Computed properties of YRu2BP (Cmcm)

YRu2BP was built from YRu2CP (Cmcm) by replacing C by B.

Method
r2SCAN: meta-GGA DFT (our DFT code), gave the structure
HSE06: hybrid DFT (our DFT code), at the r2SCAN geometry
PBEsol: plane-wave DFT (our DFT code), relaxed for itself
PET-OMAD-S: machine-learned potential, relaxed for itself

Computing times, on virtual CPUs of a shared AMD EPYC server
Method | k-points | One run
r2SCAN (our DFT code) | 8×8×4 | 46 s on 1 CPU
r2SCAN (VASP) | 8×8×4 | not given
PBEsol (our DFT code) | 8×8×4 | 36 s on 1 CPU
r2SCAN+SOC (our DFT code) | 8×8×4 | 60 s on 2 CPUs
HSE06 (our DFT code) | 8×8×4 | 54 s on 6 CPUs
PET-OMAD-S | n/a | under 1 s on 1 CPU
PBEsol+DMFT (w2dynamics) | 10×10×6 | not given
One run is the wall time to compute the 10-atom cell from scratch, at fixed geometry with those k-points, plus any analysis of its bands, orbitals and charges, which differs between methods. DMFT's k-points and times are for primitive cells, which can have fewer atoms, and one run covers its bands and all the iterations of its loop.

The formation energy's elemental references include orthorhombic P. HSE06 tends to make a metal's bands too wide and its moments too large, so a GGA is often nearer to measurement. The density of states is a broadened average over interpolated bands, and can be 20% or more from the value at the Fermi level itself.

Structure
The crystal is orthorhombic (Cmcm). Its primitive cell in POSCAR format:
YRu2BP
1.0
1.9317 -5.4894 0
1.9317 5.4894 0
0 0 7.0633
B P Y Ru
2 2 2 4
Direct
0 0 0
0 0 0.5
0.2685 0.7315 0.25
0.7315 0.2685 0.75
0.5472 0.4528 0.25
0.4528 0.5472 0.75
0.8292 0.1708 0.0581
0.1708 0.8292 0.9419
0.1708 0.8292 0.5581
0.8292 0.1708 0.4419

Properties
Property | r2SCAN | HSE06 | PBEsol | PET-OMAD-S
Formation energy (eV/atom) | −0.820 | n/a | −0.752 | −0.741
Volume per atom (Å³) | 14.98 | n/a | 14.69 | 14.62
Bulk modulus (GPa) | n/a | n/a | 200 | 189
Density of states within 0.4 eV of E_F (states/eV per atom) | 0.50 | 0.38 | 0.53 | n/a
Shear modulus (GPa) | n/a | n/a | 76 | 68
Debye temperature from elasticity (K) | n/a | n/a | 434 | 410

It has no band gap in r2SCAN, and the states at the Fermi level are mainly Ru d. It has none in HSE06 either. Dynamical mean-field theory (PBEsol+DMFT in w2dynamics; U = 4.7 eV and J = 0.62 eV on Ru d; a static U of 2 eV on P p) describes the paramagnet at 600 K. Such results depend on U and J, and some true Mott insulators stay metals. The paramagnet is a Fermi liquid. It has a mass enhancement of 1.1 and no large unscreened d moment.

Stability
At 0 K, PBEsol finds no imaginary vibration at the zone centre.